Crystal record: HgMg4Se2Te3 (R3m)

HgMg4Se2Te3 was modelled from HgZn4Se2Te3 (R3m; itself made from ZnTe by substitution) by replacing Zn by Mg.

HSE06: hybrid DFT (VASP), gave the structure
r2SCAN: meta-GGA DFT (VASP), relaxed for itself
MACE-MPA-0+D3(BJ): machine-learned potential, relaxed for itself

Computing times, on virtual CPUs of a shared Intel Xeon server
Method | k-points | One run
HSE06 (VASP) | 3×3×3 | 5.5 min on 4 CPUs
r2SCAN (VASP) | 6×6×6 | 5.8 min on 2 CPUs
MACE-MPA-0+D3(BJ) | n/a | under 1 s on 1 CPU
One run is the wall time to compute the 10-atom cell from scratch, at fixed geometry with those k-points, plus any analysis of its bands, orbitals and charges, which differs between methods. Semilocal runs correct the energies, forces and stresses of HSE06 (VASP) for a coarse k-mesh, and a single run's time leaves them out.

Spin-orbit coupling is left out of the properties listed below, though the crystal holds Hg and Te. The HSE06 k-mesh is coarse, which can put its gap about 0.1 eV off.

Property | Method and value
Band gap (eV) | HSE06 gives 1.59, r2SCAN gives 1.22
Formation energy (eV/atom) | HSE06 gives −0.987, r2SCAN gives −0.998, MACE-MPA-0+D3(BJ) gives −0.795
Volume per atom (Å³) | HSE06 gives 31.04, r2SCAN gives 31.05, MACE-MPA-0+D3(BJ) gives 30.70
Bulk modulus (GPa) | MACE-MPA-0+D3(BJ) gives 45
Harmonic-mean electron mass (m_e) | r2SCAN gives 0.151

In HSE06 the gap is direct; the valence edge is mainly Te p. SOGGA typically makes a semiconductor's gap 1.2 eV too narrow. SOGGA in the program VASP disagrees on the band gap, giving 0.72 eV. PBEsol in the program VASP disagrees on the band gap, giving 0.76 eV.

At 0 K, MACE-MPA-0+D3(BJ) finds no imaginary vibration in a supercell of 40 atoms.

The crystal is trigonal, R3m (No. 160, hexagonal axes), with a = 4.445 Å, c = 54.419 Å. Its sites are Mg 3a (0, 0, 0.6993), 3a (0, 0, 0.4991), 3a (0, 0, 0.9023), 3a (0, 0, 0.3056); Se 3a (0, 0, 0.0450), 3a (0, 0, 0.6519); Te 3a (0, 0, 0.4476), 3a (0, 0, 0.8509), 3a (0, 0, 0.2542); Hg 3a (0, 0, 0.0942).